Relaxed structures: Pt3Sn

In Pt3Sn, every Sn atom was replaced by Sc or In. Each began in the structure of Pt3Sn, and the atoms and the lattice relaxed within its symmetry.

Pt3Sc (Pm-3m), relaxed in SCAN (VASP):
{"group": "Pm-3m", "cell": {"a": 3.932}, "sites": [["Pt", "3c", 0, 0.5, 0.5], ["Sc", "1a", 0, 0, 0]]}
